Relaxed structures: IrBiSe

Films of IrBiSe with (001) faces were cut to different thicknesses. Each has the bulk's composition, and bare surfaces. The in-plane lattice was held at the bulk's, and all atoms relaxed.

IrBiSe (P213), relaxed in r2SCAN+D3(BJ)-ATM:
{"group": "P2_13", "cell": {"a": 6.323}, "sites": [["Bi", "4a", 0.1298, 0.6298, 0.8702], ["Ir", "4a", 0.0135, 0.0135, 0.0135], ["Se", "4a", 0.1208, 0.8792, 0.3792]]}

The (001) surface of IrBiSe (P213), 6.3 Å film, relaxed in HSE06:
12
Lattice="6.3031 0 0 0 6.3031 0 0 0 17.7959" pbc="T T F"
Bi 4.048 4.043 6.494
Se 5.527 0.836 6.684
Ir 0.03 3.007 7.407
Ir 3.369 0.07 7.642
Se 2.394 2.359 7.975
Bi 0.901 5.443 8.013
Bi 5.402 2.292 9.783
Se 3.909 5.51 9.821
Ir 2.935 3.221 10.154
Ir 6.273 6.159 10.389
Se 0.776 3.988 11.112
Bi 2.255 0.891 11.302

The (001) surface of IrBiSe (P213), 6.3 Å film, relaxed in PBEsol:
12
Lattice="6.2971 0 0 0 6.2971 0 0 0 17.7959" pbc="T T F"
Bi 4.059 4.069 6.49
Se 5.49 0.841 6.668
Ir 0.023 2.985 7.399
Ir 3.382 0.089 7.687
Se 2.361 2.335 7.937
Bi 0.912 5.423 8.002
Bi 5.385 2.274 9.794
Se 3.936 5.484 9.859
Ir 2.915 3.237 10.109
Ir 6.274 6.134 10.397
Se 0.807 3.99 11.128
Bi 2.238 0.921 11.306

The (001) surface of IrBiSe (P213), 6.3 Å film, relaxed in r2SCAN:
12
Lattice="6.3455 0 0 0 6.3455 0 0 0 17.7959" pbc="T T F"
Bi 4.08 4.079 6.471
Se 5.544 0.853 6.66
Ir 0.014 3.024 7.406
Ir 3.396 0.066 7.648
Se 2.397 2.364 7.957
Bi 0.908 5.477 7.99
Bi 5.437 2.305 9.806
Se 3.949 5.537 9.839
Ir 2.949 3.239 10.148
Ir 6.331 6.197 10.39
Se 0.802 4.026 11.136
Bi 2.266 0.907 11.325

The (001) surface of IrBiSe (P213), 6.3 Å film, relaxed in r2SCAN+D3(BJ)-ATM:
12
Lattice="6.3234 0 0 0 6.3234 0 0 0 17.7959" pbc="T T F"
Bi 4.063 4.064 6.465
Se 5.53 0.848 6.654
Ir 0.019 3.014 7.405
Ir 3.385 0.067 7.646
Se 2.392 2.356 7.96
Bi 0.905 5.46 7.995
Bi 5.418 2.298 9.801
Se 3.931 5.518 9.836
Ir 2.938 3.229 10.149
Ir 6.304 6.176 10.391
Se 0.794 4.009 11.142
Bi 2.26 0.902 11.331

The (001) surface of IrBiSe (P213), 9.4 Å film, relaxed in HSE06:
18
Lattice="6.3031 0 0 0 6.3031 0 0 0 20.9447" pbc="T T F"
Bi 4.032 4.218 6.465
Se 5.496 0.968 6.683
Ir 0.016 3.157 7.377
Ir 3.34 0.211 7.697
Se 2.382 2.521 7.956
Bi 0.835 5.589 8.087
Bi 5.442 2.316 9.694
Se 3.919 5.495 9.753
Ir 3.061 3.267 10.383
Ir 6.213 6.187 10.562
Se 0.767 3.96 11.192
Bi 2.29 0.835 11.25
Bi 3.987 3.865 12.858
Se 5.534 0.631 12.989
Ir 0.188 2.941 13.248
Ir 3.168 6.298 13.567
Se 2.345 2.184 14.262
Bi 0.88 5.237 14.48

The (001) surface of IrBiSe (P213), 9.4 Å film, relaxed in PBEsol:
18
Lattice="6.2971 0 0 0 6.2971 0 0 0 20.9447" pbc="T T F"
Bi 4.042 4.34 6.46
Se 5.457 1.065 6.678
Ir 0.015 3.23 7.368
Ir 3.356 0.325 7.774
Se 2.364 2.597 7.925
Bi 0.846 5.656 8.077
Bi 5.426 2.305 9.682
Se 3.941 5.48 9.771
Ir 3.05 3.278 10.364
Ir 6.199 6.167 10.581
Se 0.792 3.966 11.174
Bi 2.278 0.844 11.262
Bi 3.994 3.79 12.868
Se 5.513 0.551 13.02
Ir 0.207 2.823 13.171
Ir 3.164 6.216 13.577
Se 2.308 2.083 14.266
Bi 0.894 5.106 14.485

The (001) surface of IrBiSe (P213), 9.4 Å film, relaxed in r2SCAN:
18
Lattice="6.3455 0 0 0 6.3455 0 0 0 20.9447" pbc="T T F"
Bi 4.063 4.253 6.435
Se 5.517 0.984 6.655
Ir 0.004 3.177 7.361
Ir 3.367 0.209 7.692
Se 2.39 2.526 7.919
Bi 0.845 5.621 8.056
Bi 5.48 2.329 9.696
Se 3.959 5.526 9.749
Ir 3.092 3.295 10.392
Ir 6.265 6.224 10.553
Bi 2.307 0.843 11.249
Se 0.786 3.992 11.196
Bi 4.017 3.898 12.889
Se 5.563 0.646 13.026
Ir 0.194 2.964 13.253
Ir 3.177 6.341 13.584
Se 2.344 2.189 14.29
Bi 0.891 5.266 14.51

The (001) surface of IrBiSe (P213), 9.4 Å film, relaxed in r2SCAN+D3(BJ)-ATM:
18
Lattice="6.3234 0 0 0 6.3234 0 0 0 20.9447" pbc="T T F"
Bi 4.045 4.24 6.437
Se 5.502 0.981 6.653
Ir 0.007 3.17 7.363
Ir 3.357 0.214 7.698
Se 2.383 2.523 7.931
Bi 0.842 5.605 8.064
Bi 5.461 2.322 9.695
Se 3.943 5.507 9.752
Ir 3.078 3.283 10.391
Ir 6.239 6.202 10.554
Bi 2.299 0.84 11.25
Se 0.781 3.978 11.193
Bi 4.004 3.88 12.881
Se 5.545 0.639 13.013
Ir 0.195 2.948 13.247
Ir 3.168 6.315 13.581
Se 2.34 2.181 14.292
Bi 0.883 5.245 14.508

The (001) surface of IrBiSe (P213), 12.6 Å film, relaxed in HSE06:
24
Lattice="6.3031 0 0 0 6.3031 0 0 0 24.0935" pbc="T T F"
Bi 4.067 4.112 6.454
Se 5.556 0.881 6.657
Ir 0.063 3.073 7.374
Ir 3.386 0.116 7.642
Se 2.428 2.441 7.988
Bi 0.88 5.51 8.093
Bi 5.47 2.261 9.681
Se 3.936 5.453 9.727
Ir 3.071 3.202 10.369
Ir 6.242 6.152 10.547
Se 0.767 3.858 11.214
Bi 2.353 0.76 11.271
Bi 3.95 3.912 12.823
Se 5.536 0.706 12.879
Ir 0.061 3 13.546
Ir 3.232 0.05 13.725
Se 2.367 2.301 14.366
Bi 0.833 5.413 14.413
Bi 5.423 2.358 16.001
Se 3.875 5.592 16.106
Ir 2.918 3.267 16.451
Ir 6.24 6.224 16.719
Se 0.747 4.033 17.437
Bi 2.236 0.961 17.64

The (001) surface of IrBiSe (P213), 12.6 Å film, relaxed in PBEsol:
24
Lattice="6.2971 0 0 0 6.2971 0 0 0 24.0935" pbc="T T F"
Bi 4.085 4.163 6.452
Se 5.531 0.916 6.658
Ir 0.065 3.087 7.371
Ir 3.403 0.162 7.685
Se 2.413 2.452 7.965
Bi 0.897 5.518 8.091
Bi 5.451 2.22 9.673
Se 3.956 5.408 9.731
Ir 3.051 3.187 10.352
Ir 6.231 6.103 10.568
Se 0.772 3.828 11.223
Bi 2.351 0.74 11.279
Bi 3.947 3.888 12.814
Se 5.525 0.679 12.87
Ir 0.066 2.955 13.526
Ir 3.246 0.038 13.741
Se 2.341 2.259 14.363
Bi 0.846 5.369 14.421
Bi 5.4 2.37 16.003
Se 3.884 5.6 16.128
Ir 2.895 3.31 16.409
Ir 6.232 6.235 16.723
Se 0.766 4.065 17.435
Bi 2.212 1.014 17.642

The (001) surface of IrBiSe (P213), 12.6 Å film, relaxed in r2SCAN:
24
Lattice="6.3455 0 0 0 6.3455 0 0 0 24.0935" pbc="T T F"
Bi 4.101 4.144 6.413
Se 5.582 0.895 6.619
Ir 0.052 3.094 7.347
Ir 3.415 0.108 7.619
Se 2.439 2.446 7.947
Bi 0.891 5.542 8.055
Bi 5.508 2.278 9.671
Se 3.972 5.486 9.709
Ir 3.097 3.225 10.359
Ir 6.293 6.195 10.53
Se 0.78 3.89 11.215
Bi 2.369 0.771 11.267
Bi 3.976 3.943 12.827
Se 5.566 0.717 12.879
Ir 0.052 3.022 13.564
Ir 3.249 0.053 13.734
Se 2.373 2.313 14.385
Bi 0.837 5.451 14.423
Bi 5.455 2.369 16.039
Se 3.907 5.618 16.147
Ir 2.931 3.281 16.474
Ir 6.293 6.267 16.747
Se 0.763 4.068 17.474
Bi 2.244 0.971 17.681

The (001) surface of IrBiSe (P213), 12.6 Å film, relaxed in r2SCAN+D3(BJ)-ATM:
24
Lattice="6.3234 0 0 0 6.3234 0 0 0 24.0935" pbc="T T F"
Bi 4.083 4.129 6.419
Se 5.568 0.89 6.623
Ir 0.055 3.083 7.356
Ir 3.404 0.111 7.629
Se 2.431 2.439 7.962
Bi 0.889 5.523 8.068
Bi 5.489 2.27 9.676
Se 3.958 5.466 9.715
Ir 3.084 3.215 10.364
Ir 6.269 6.172 10.537
Se 0.777 3.875 11.218
Bi 2.362 0.767 11.269
Bi 3.962 3.929 12.824
Se 5.547 0.714 12.875
Ir 0.054 3.01 13.556
Ir 3.24 0.053 13.73
Se 2.366 2.305 14.378
Bi 0.834 5.431 14.418
Bi 5.435 2.362 16.025
Se 3.892 5.6 16.132
Ir 2.919 3.272 16.465
Ir 6.268 6.245 16.738
Se 0.756 4.051 17.47
Bi 2.24 0.967 17.674
